Relaxed structures: Hf2NbSnS8

In Hf2NbSnS8, every Hf atom was replaced by Ti or Zr. Each began in the structure of Hf2NbSnS8, and the atoms and the lattice relaxed within its symmetry.

Hf2NbSnS8 (P2/m), relaxed in BEEF-vdW (VASP):
{"group": "P2/m", "cell": {"a": 6.3, "b": 3.592, "c": 12.655, "beta": 90.18}, "sites": [["Hf", "2n", 0.0166, 0.5, 0.7571], ["Nb", "1a", 0, 0, 0], ["S", "2m", 0.2262, 0, 0.1613], ["S", "2m", 0.243, 0, 0.6748], ["S", "2n", 0.2283, 0.5, 0.4083], ["S", "2n", 0.2357, 0.5, 0.9261], ["Sn", "1c", 0, 0, 0.5]]}

Ti2NbSnS8 (P2/m), relaxed in rVV10 (our DFT code):
{"group": "P2/m", "cell": {"a": 5.758, "b": 3.508, "c": 12.39, "beta": 90.02}, "sites": [["Nb", "1a", 0, 0, 0], ["S", "2m", 0.247, 0, 0.8367], ["S", "2m", 0.2519, 0, 0.3191], ["S", "2n", 0.2513, 0.5, 0.5985], ["S", "2n", 0.2591, 0.5, 0.0793], ["Sn", "1c", 0, 0, 0.5], ["Ti", "2n", 0.011, 0.5, 0.2413]]}

Ti2NbSnS8 (P2/m), relaxed in BEEF-vdW (VASP):
{"group": "P2/m", "cell": {"a": 6.229, "b": 3.493, "c": 12.305, "beta": 90.14}, "sites": [["Nb", "1a", 0, 0, 0], ["S", "2m", 0.2267, 0, 0.164], ["S", "2m", 0.2326, 0, 0.68], ["S", "2n", 0.2306, 0.5, 0.403], ["S", "2n", 0.2383, 0.5, 0.9213], ["Sn", "1c", 0, 0, 0.5], ["Ti", "2n", 0.0109, 0.5, 0.7588]]}

Ti2NbSnS8 (P2/m), relaxed in HSE06+D3(BJ) (our DFT code):
{"group": "P2/m", "cell": {"a": 5.568, "b": 3.405, "c": 11.974, "beta": 90.15}, "sites": [["Nb", "1a", 0, 0, 0], ["S", "2m", 0.2558, 0, 0.3211], ["S", "2m", 0.2563, 0, 0.8359], ["S", "2n", 0.2558, 0.5, 0.5957], ["S", "2n", 0.2651, 0.5, 0.08], ["Sn", "1c", 0, 0, 0.5], ["Ti", "2n", 0.0083, 0.5, 0.2407]]}

Zr2NbSnS8 (P2/m), relaxed in rVV10 (our DFT code):
{"group": "P2/m", "cell": {"a": 5.816, "b": 3.625, "c": 12.834, "beta": 90.07}, "sites": [["Nb", "1a", 0, 0, 0], ["S", "2m", 0.2481, 0, 0.8418], ["S", "2m", 0.2655, 0, 0.3251], ["S", "2n", 0.2503, 0.5, 0.5921], ["S", "2n", 0.2558, 0.5, 0.0731], ["Sn", "1c", 0, 0, 0.5], ["Zr", "2n", 0.0166, 0.5, 0.2436]]}

Zr2NbSnS8 (P2/m), relaxed in BEEF-vdW (VASP):
{"group": "P2/m", "cell": {"a": 6.295, "b": 3.611, "c": 12.741, "beta": 90.02}, "sites": [["Nb", "1a", 0, 0, 0], ["S", "2m", 0.2245, 0, 0.84], ["S", "2m", 0.2476, 0, 0.3274], ["S", "2n", 0.2272, 0.5, 0.5915], ["S", "2n", 0.2367, 0.5, 0.0719], ["Sn", "1c", 0, 0, 0.5], ["Zr", "2n", 0.0218, 0.5, 0.243]]}

Zr2NbSnS8 (P2/m), relaxed in HSE06+D3(BJ) (our DFT code):
{"group": "P2/m", "cell": {"a": 5.638, "b": 3.527, "c": 12.411, "beta": 90.25}, "sites": [["Nb", "1a", 0, 0, 0], ["S", "2m", 0.2574, 0, 0.8407], ["S", "2m", 0.2693, 0, 0.3291], ["S", "2n", 0.2526, 0.5, 0.5884], ["S", "2n", 0.2617, 0.5, 0.0728], ["Sn", "1c", 0, 0, 0.5], ["Zr", "2n", 0.0152, 0.5, 0.2428]]}

Ti2NbSnS8 (P2/m), held on the lattice of Hf2NbSnS8, relaxed in r2SCAN+D3(BJ) (our DFT code):
{"group": "P2/m", "cell": {"a": 5.868, "b": 3.56, "c": 12.525, "beta": 90.04}, "sites": [["Nb", "1a", 0, 0, 0], ["S", "2m", 0.2341, 0, 0.837], ["S", "2m", 0.2387, 0, 0.3206], ["S", "2n", 0.2359, 0.5, 0.5962], ["S", "2n", 0.2451, 0.5, 0.0795], ["Sn", "1c", 0, 0, 0.5], ["Ti", "2n", 0.0114, 0.5, 0.2422]]}

Ti2NbSnS8 (P2/m), held on the lattice of Hf2NbSnS8, relaxed in rVV10 (our DFT code):
{"group": "P2/m", "cell": {"a": 5.83, "b": 3.609, "c": 12.762, "beta": 90.02}, "sites": [["Nb", "1a", 0, 0, 0], ["S", "2m", 0.2363, 0, 0.1616], ["S", "2m", 0.2449, 0, 0.6832], ["S", "2n", 0.2416, 0.5, 0.3991], ["S", "2n", 0.2496, 0.5, 0.9218], ["Sn", "1c", 0, 0, 0.5], ["Ti", "2n", 0.0138, 0.5, 0.7575]]}

Ti2NbSnS8 (P2/m), held on the lattice of Hf2NbSnS8, relaxed in BEEF-vdW (VASP):
{"group": "P2/m", "cell": {"a": 6.301, "b": 3.592, "c": 12.655, "beta": 90.18}, "sites": [["Nb", "1a", 0, 0, 0], ["S", "2m", 0.2172, 0, 0.1626], ["S", "2m", 0.2259, 0, 0.6817], ["S", "2n", 0.2214, 0.5, 0.4013], ["S", "2n", 0.2297, 0.5, 0.9222], ["Sn", "1c", 0, 0, 0.5], ["Ti", "2n", 0.0136, 0.5, 0.758]]}

Ti2NbSnS8 (P2/m), held on the lattice of Hf2NbSnS8, relaxed in HSE06+D3(BJ) (our DFT code):
{"group": "P2/m", "cell": {"a": 5.662, "b": 3.517, "c": 12.364, "beta": 90.15}, "sites": [["Nb", "1a", 0, 0, 0], ["S", "2m", 0.2445, 0, 0.837], ["S", "2m", 0.2464, 0, 0.3202], ["S", "2n", 0.2437, 0.5, 0.5963], ["S", "2n", 0.2538, 0.5, 0.0794], ["Sn", "1c", 0, 0, 0.5], ["Ti", "2n", 0.0109, 0.5, 0.2411]]}
